Orthorhombic TiNb3N2 from first principles

This crystal was built from TiMo3N2 (Imm2; itself made from Mo2N by substitution) by replacing Mo by Nb.

r2SCAN: meta-GGA DFT (VASP), gave the structure
PBEsol: plane-wave DFT (VASP), relaxed for itself
PET-OMat-S: machine-learned potential, relaxed for itself

Computing times, on virtual CPUs of a shared Intel Xeon server
Method | k-points | One run
r2SCAN (VASP) | 13×13×13 | 3.6 min on 8 CPUs
PBEsol (VASP) | 13×13×13 | 1.8 min on 8 CPUs
LAK (VASP) | 13×13×13 | 9.3 min on 4 CPUs
PET-OMat-S | n/a | under 1 s on 1 CPU
One run is the wall time to compute the 6-atom cell from scratch, at fixed geometry with those k-points, plus any analysis of its bands, orbitals and charges, which differs between methods.

The density of states is a broadened average over interpolated bands, and can be 20% or more from the value at the Fermi level itself.

The crystal is orthorhombic (Imm2). Its primitive cell in POSCAR format:
TiNb3N2
1.0
-2.1114 2.2161 4.2755
2.1114 -2.2161 4.2755
2.1114 2.2161 -4.2755
N Ti Nb
2 1 3
Direct
0.7534 0.2534 0.5
0.5003 0.5003 0
0.7405 0.7405 0
0.5088 0.0088 0.5
0.2466 0.2466 0
0.0005 0.5005 0.5

Property | Method and value
Formation energy (eV/atom) | r2SCAN gives −1.072, PBEsol gives −1.093, PET-OMat-S gives −0.937
Volume per atom (Å³) | r2SCAN gives 13.34, PBEsol gives 13.07, PET-OMat-S gives 13.69
Bulk modulus (GPa) | PET-OMat-S gives 190
Density of states at E_F (states/eV per atom) | r2SCAN gives 0.66, PBEsol gives 0.76

It has no band gap in r2SCAN, and the states at the Fermi level are mainly Nb d and Ti d.

At 0 K, PET-OMat-S finds no imaginary vibration in a supercell of 48 atoms.